Relaxed structures: NbO2

One point defect at a time was put into NbO2: O vacancy (site 1 of 2); Nb vacancy; H interstitial. The perfect cell has 24 atoms. Its lattice was held, and the atoms relaxed.

A neutral O vacancy (site 1 of 2) in NbO2 (I41/a), 24-atom cell, relaxed in PBEsol (VASP):
23
Lattice="0 0 -5.9901 4.8001 -4.8001 -2.9951 -4.8001 -4.8001 -2.9951" pbc="T T T"
O -1.05 -8.281 -11.106
Nb 0.11 -7.221 -9.877
O -1.245 -5.825 -9.552
Nb 2.4 -4.93 -8.397
O -0.973 -8.13 -8.314
Nb -2.351 -4.697 -8.265
O 1.031 -6.279 -8.163
O -1.548 -5.84 -6.783
O 1.419 -3.843 -6.848
O 3.389 -5.74 -6.695
O -3.374 -3.903 -6.652
Nb -0.078 -7.169 -6.585
Nb 0.137 -2.408 -6.602
O 1.037 -6.063 -5.361
O -1.022 -3.479 -5.292
Nb 2.424 -4.619 -5.147
Nb -2.454 -4.942 -5.005
O 3.471 -5.853 -3.929
Nb -0.034 -2.299 -3.919
O -3.534 -3.785 -3.815
O 1.307 -3.774 -3.59
O -1.087 -3.362 -2.402
O 0.992 -1.473 -2.332

A neutral H interstitial in NbO2 (I41/a), 24-atom cell, relaxed in PBEsol (VASP):
25
Lattice="0 0 -5.9901 4.8001 -4.8001 -2.9951 -4.8001 -4.8001 -2.9951" pbc="T T T"
O -0.949 -8.388 -11.044
Nb 0.075 -7.218 -9.86
O -1.386 -5.863 -9.597
Nb 2.519 -4.883 -8.375
Nb -2.437 -4.683 -8.354
O -0.943 -8.173 -8.266
H 0.126 -5.218 -8.155
O -0.875 -3.5 -8.156
O 0.755 -6.003 -8.149
O -1.524 -5.815 -6.775
O 1.548 -3.822 -6.793
O 3.288 -5.892 -6.684
O -3.299 -3.737 -6.642
Nb 0.148 -2.501 -6.568
Nb -0.152 -7.167 -6.521
O 0.97 -6.045 -5.299
O -0.972 -3.594 -5.329
Nb -2.478 -4.902 -5.088
Nb 2.488 -4.727 -5.097
O 0.983 -1.267 -5.085
O 3.471 -5.965 -3.859
O -3.458 -3.645 -3.875
Nb -0.08 -2.431 -3.864
O 1.382 -3.783 -3.606
O 0.947 -1.457 -2.29
